Cr12CdHgGe2 (Fm-3)

This crystal was derived from Cr6CdGe (Pm-3; itself made from V3Ga by substitution) by replacing 50% of the Cd by Hg in an ordered pattern.

How was it computed?
Quantum ESPRESSO relaxed the cell in PBEsol, with GBRV 1.5 ultrasoft PBEsol pseudopotentials, cutoffs of 45 Ry for the orbitals and 360 Ry for the density, and Gaussian smearing of 0.1 eV. A copy was also relaxed with the machine-learned potential PET-OMat-S and LAK (VASP).

Computing times, on virtual CPUs of a shared server
Method | k-points | One run
PBEsol (Quantum ESPRESSO) | 7×7×7 | 3 min on 8 CPUs
LAK (VASP) | 7×7×7 | not given
HSE06 (VASP) | 4×4×4 | not given
PET-OMat-S | n/a | under 1 s on 1 CPU
One run is the wall time to compute the 16-atom cell from scratch, at fixed geometry with those k-points, plus any analysis of its bands, orbitals and charges, which differs between methods.

The properties listed below are for a state with no moment on Cr.

Where are the atoms?
Cubic, Fm-3 (No. 202), with a = 9.270 Å
Cr 48h (0, 0.250, 0.137)
Ge 8c (1/4, 1/4, 1/4)
Hg 4a (0, 0, 0)
Cd 4b (0, 0, 1/2)

What is known of its stability?
At 0 K, PET-OMat-S finds no imaginary vibration at the zone centre. In PBEsol it is unstable against its elements.

What does the calculation predict?
Method | Formation energy (eV/atom) | Volume per atom (Å³) | Bulk modulus (GPa)
PBEsol | 0.178 | 12.45 | n/a
PET-OMat-S | 0.260 | 12.94 | 190
LAK | 0.772 | 13.15 | n/a

It has no band gap in PBEsol.